Relaxed structures: BaSrMn2O6

In BaSrMn2O6, every Sr atom was replaced by Ca, Cd or Pb. Each began in the structure of BaSrMn2O6, and the atoms and the lattice relaxed within its symmetry.

BaSrMn2O6 (P-6m2), spin-polarized, not the ground state, unstable to distortion according to a learned potential, relaxed in PBE (VASP):
{"group": "P-6m2", "cell": {"a": 5.629, "c": 4.906}, "sites": [["Ba", "1c", "1/3", "2/3", 0], ["Mn", "2i", "2/3", "1/3", 0.2498], ["O", "3j", 0.3636, 0.1818, 0], ["O", "3k", 0.5156, 0.0312, 0.5], ["Sr", "1b", 0, 0, 0.5]]}

BaCaMn2O6 (P-6m2), spin-polarized, unstable to distortion according to a learned potential, relaxed in PBE (VASP):
{"group": "P-6m2", "cell": {"a": 5.547, "c": 4.898}, "sites": [["Ba", "1c", "1/3", "2/3", 0], ["Ca", "1b", 0, 0, 0.5], ["Mn", "2i", "2/3", "1/3", 0.2497], ["O", "3j", 0.3594, 0.1797, 0], ["O", "3k", 0.5137, 0.0274, 0.5]]}

BaCaMn2O6 (P-6m2), held on the lattice of BaSrMn2O6, spin-polarized, relaxed in PBE (VASP):
{"group": "P-6m2", "cell": {"a": 5.629, "c": 4.906}, "sites": [["Ba", "1c", "1/3", "2/3", 0], ["Ca", "1b", 0, 0, 0.5], ["Mn", "2i", "2/3", "1/3", 0.2497], ["O", "3j", 0.363, 0.1815, 0], ["O", "3k", 0.5155, 0.031, 0.5]]}
